Crystal record: Sr2CaB2Se6 (C2/m)

This crystal was modelled from Ba2CaB2S6 (C2/m) by replacing S by Se, then replacing Ba by Sr.

Structure relaxed by HSE06 in the program VASP. Also run on that structure: GLLB-SC (GPAW). Relaxed separately: r2SCAN (VASP) and the machine-learned potential PET-OMat-S.

Computing times, on virtual CPUs of a shared Intel Xeon server
Method | k-points | One run
HSE06 (VASP) | 3×3×2 | not given
r2SCAN (VASP) | 5×5×4 | not given
GLLB-SC (GPAW) | 5×5×4 | 5.7 min on 2 CPUs
r2SCAN0 (VASP) | 3×3×2 | not given
PET-OMat-S | n/a | under 1 s on 1 CPU
One run is the wall time to compute the 11-atom cell from scratch, at fixed geometry with those k-points, plus any analysis of its bands, orbitals and charges, which differs between methods. Semilocal runs correct the energies, forces and stresses of HSE06 (VASP) for a coarse k-mesh, and a single run's time leaves them out.

A machine-learned potential finds that this structure, once disturbed, distorts and gains at least 35 meV per atom. The HSE06 k-mesh is coarse, which can put its gap about 0.05 eV off.

Property | HSE06 | r2SCAN | PET-OMat-S | GLLB-SC
Band gap (eV) | 2.21 | 1.74 | n/a | 2.76
Formation energy (eV/atom) | −1.203 | −1.274 | −1.067 | n/a
Volume per atom (Å³) | 26.26 | 26.21 | 26.70 | n/a
Harmonic-mean electron mass (m_e) | 0.801 | 0.889 | n/a | 0.926
Harmonic-mean hole mass (m_e) | 0.56 | 0.59 | n/a | 0.69

In HSE06 the gap is indirect.

At 0 K, PET-OMat-S finds it unstable, with imaginary vibration at the zone centre (down to 52i cm⁻¹).

The crystal is monoclinic (C2/m). Its primitive cell in extended XYZ format, in Å:
11
Lattice="5.8403 -3.4161 0.0583 5.8403 3.4161 0.0583 -3.9039 0 7.2013" pbc="T T T"
B 4.415 0 1.877
B 3.361 0 5.441
Se 2.696 0 1.007
Se 5.081 0 6.311
Se 5.322 -1.664 2.318
Se 2.455 1.664 5
Se 2.455 -1.664 5
Se 5.322 1.664 2.318
Ca 0 0 0
Sr -0.379 0 5.106
Sr 8.156 0 2.212

Ca has 6 Se at 2.88 to 2.91 Å; B has 3 Se at 1.93 to 1.95 Å.